Computed properties of Pt3Ni2CuAl6 (Cmmm)

The starting structure is that of NiAl (Pm-3m), with 1/2 of the Ni replaced by Pt and 1/6 of the Ni replaced by Cu in one ordered arrangement.

How was it computed?
Structure relaxed by r2SCAN in the program VASP. Relaxed separately: the machine-learned potential PET-OMat-S.

Computing times, on virtual CPUs of a shared Intel Xeon server
Method | k-points | One run
r2SCAN (VASP) | 6×6×10 | 3.5 min on 16 CPUs
LAK (VASP) | 6×6×10 | 6.7 min on 8 CPUs
PET-OMat-S | n/a | under 1 s on 1 CPU
One run is the wall time to compute the 12-atom cell from scratch, at fixed geometry with those k-points, plus any analysis of its bands, orbitals and charges, which differs between methods.

The properties listed below are for a state with no moment on Ni. The density of states is a broadened average over interpolated bands, and can be 20% or more from the value at the Fermi level itself. The k-mesh alone can make changes of about 3% in the density of states, so its trend here is hardly resolved.

Where are the atoms?
The crystal is orthorhombic (Cmmm). Its primitive cell in POSCAR format:
Pt3Ni2CuAl6
1.0
7.382 5.4955 0
-9.203 -0.0048 0
0 0 3.1743
Al Ni Cu Pt
6 2 1 3
Direct
0 0.5 0.5
0.5 0 0.5
0.6707 0.8427 0.5
0.8427 0.6707 0.5
0.1573 0.3293 0.5
0.3293 0.1573 0.5
0.1684 0.8316 0
0.8316 0.1684 0
0.5 0.5 0
0.6667 0.3333 0
0.3333 0.6667 0
0 0 0

What does the calculation predict?
Property | r2SCAN | PET-OMat-S
Formation energy (eV/atom) | −0.782 | −0.728
Volume per atom (Å³) | 13.37 | 13.69
Bulk modulus (GPa) | n/a | 162
Density of states within 0.4 eV of E_F (states/eV per atom) | 0.33 | n/a

It has no band gap in r2SCAN, and the states at the Fermi level are mainly Ni d and Pt d. The force field EAM has no result, as it relaxes the parent to another structure.

What is known of its stability?
At 0 K, PET-OMat-S finds no imaginary vibration in a supercell of 48 atoms.